Relaxed structures: ZrNbPd12Sb2

In ZrNbPd12Sb2, every Pd atom was replaced by Ni, Ag or Pt. Each began in the structure of ZrNbPd12Sb2, and the atoms and the lattice relaxed within its symmetry.

ZrNbNi12Sb2 (I4/mmm), relaxed in PBEsol:
{"group": "I4/mmm", "cell": {"a": 7.348, "c": 7.327}, "sites": [["Nb", "2a", 0, 0, 0], ["Ni", "8h", 0.2471, 0.2471, 0], ["Ni", "16n", 0, 0.2464, 0.2461], ["Sb", "4c", 0, 0.5, 0], ["Zr", "2b", 0, 0, 0.5]]}

ZrNbNi12Sb2 (I4/mmm), relaxed in HSE06:
{"group": "I4/mmm", "cell": {"a": 7.357, "c": 7.335}, "sites": [["Nb", "2a", 0, 0, 0], ["Ni", "8h", 0.2469, 0.2469, 0], ["Ni", "16n", 0, 0.2467, 0.2456], ["Sb", "4c", 0, 0.5, 0], ["Zr", "2b", 0, 0, 0.5]]}

ZrNbAg12Sb2 (I4/mmm), relaxed in PBEsol:
{"group": "I4/mmm", "cell": {"a": 8.474, "c": 8.101}, "sites": [["Ag", "8h", 0.2472, 0.2472, 0], ["Ag", "16n", 0, 0.2428, 0.2486], ["Nb", "2a", 0, 0, 0], ["Sb", "4c", 0, 0.5, 0], ["Zr", "2b", 0, 0, 0.5]]}

ZrNbAg12Sb2 (I4/mmm), relaxed in HSE06:
{"group": "I4/mmm", "cell": {"a": 8.625, "c": 8.184}, "sites": [["Ag", "8h", 0.2454, 0.2454, 0], ["Ag", "16n", 0, 0.2431, 0.2494], ["Nb", "2a", 0, 0, 0], ["Sb", "4c", 0, 0.5, 0], ["Zr", "2b", 0, 0, 0.5]]}

ZrNbPt12Sb2 (I4/mmm), relaxed in PBEsol:
{"group": "I4/mmm", "cell": {"a": 8.048, "c": 7.943}, "sites": [["Nb", "2a", 0, 0, 0], ["Pt", "8h", 0.2486, 0.2486, 0], ["Pt", "16n", 0, 0.2425, 0.248], ["Sb", "4c", 0, 0.5, 0], ["Zr", "2b", 0, 0, 0.5]]}

ZrNbPt12Sb2 (I4/mmm), relaxed in HSE06:
{"group": "I4/mmm", "cell": {"a": 8.071, "c": 7.943}, "sites": [["Nb", "2a", 0, 0, 0], ["Pt", "8h", 0.249, 0.249, 0], ["Pt", "16n", 0, 0.2423, 0.2472], ["Sb", "4c", 0, 0.5, 0], ["Zr", "2b", 0, 0, 0.5]]}

ZrNbAg12Sb2 (I4/mmm), held on the lattice of ZrNbPd12Sb2, relaxed in r2SCAN:
{"group": "I4/mmm", "cell": {"a": 8.028, "c": 7.923}, "sites": [["Ag", "8h", 0.2477, 0.2477, 0], ["Ag", "16n", 0, 0.2471, 0.2498], ["Nb", "2a", 0, 0, 0], ["Sb", "4c", 0, 0.5, 0], ["Zr", "2b", 0, 0, 0.5]]}

ZrNbAg12Sb2 (I4/mmm), held on the lattice of ZrNbPd12Sb2, relaxed in PBEsol:
{"group": "I4/mmm", "cell": {"a": 7.966, "c": 7.869}, "sites": [["Ag", "8h", 0.2481, 0.2481, 0], ["Ag", "16n", 0, 0.2471, 0.2495], ["Nb", "2a", 0, 0, 0], ["Sb", "4c", 0, 0.5, 0], ["Zr", "2b", 0, 0, 0.5]]}

ZrNbAg12Sb2 (I4/mmm), held on the lattice of ZrNbPd12Sb2, relaxed in HSE06:
{"group": "I4/mmm", "cell": {"a": 8.009, "c": 7.894}, "sites": [["Ag", "8h", 0.2473, 0.2473, 0], ["Ag", "16n", 0, 0.248, 0.2501], ["Nb", "2a", 0, 0, 0], ["Sb", "4c", 0, 0.5, 0], ["Zr", "2b", 0, 0, 0.5]]}
